Relaxed structures: Sn2GeSi

Shear strain was applied to Sn2GeSi between [010] and [100]. The strain is the decrease of the right angle between them, in hundredths of a radian. Indices refer to the conventional cell of the ordered crystal (Pm). Only the atoms relaxed in the strained cells.

Sn2GeSi (Pm), +1.2% shear strain between [010] and [100], relaxed in PBE (VASP):
12
Lattice="0.0451 7.5124 0 4.3378 0.026 0 -0.0003 -0.0419 -10.6432" pbc="T T T"
Sn 2.197 3.797 -8.148
Ge 0.051 7.429 -8.042
Sn 2.171 1.174 -7.171
Sn 4.36 5.077 -6.927
Sn 2.183 1.266 -4.307
Ge 0.033 4.973 -4.237
Si 4.352 2.621 -3.549
Ge 2.204 6.155 -3.417
Si 2.205 6.136 -0.963
Sn 0.022 2.618 -0.933
Si 2.189 3.915 -0.121
Sn 4.373 7.393 -0.08

Sn2GeSi (Pm), +2.4% shear strain between [010] and [100], relaxed in PBE (VASP):
12
Lattice="0.0901 7.5124 0 4.3378 0.0521 0 -0.0005 -0.0419 -10.6432" pbc="T T T"
Sn 2.226 3.81 -8.148
Ge 0.102 7.429 -8.042
Sn 2.172 1.187 -7.171
Sn 4.385 5.103 -6.927
Sn 2.198 1.279 -4.306
Ge 0.065 4.973 -4.237
Si 4.367 2.648 -3.549
Ge 2.238 6.168 -3.417
Si 2.24 6.149 -0.963
Sn 0.043 2.618 -0.933
Si 2.21 3.928 -0.121
Sn 4.408 7.419 -0.08

Sn2GeSi (Pm), +3.6% shear strain between [010] and [100], relaxed in PBE (VASP):
12
Lattice="0.1352 7.5124 0 4.3378 0.0781 0 -0.0008 -0.0419 -10.6432" pbc="T T T"
Sn 2.257 3.823 -8.148
Ge 0.152 7.429 -8.043
Sn 2.173 1.2 -7.171
Sn 4.411 5.129 -6.927
Sn 2.212 1.291 -4.306
Ge 0.097 4.972 -4.237
Si 4.381 2.674 -3.549
Ge 2.272 6.182 -3.417
Si 2.276 6.162 -0.963
Sn 0.065 2.618 -0.933
Si 2.231 3.941 -0.121
Sn 4.443 7.445 -0.081
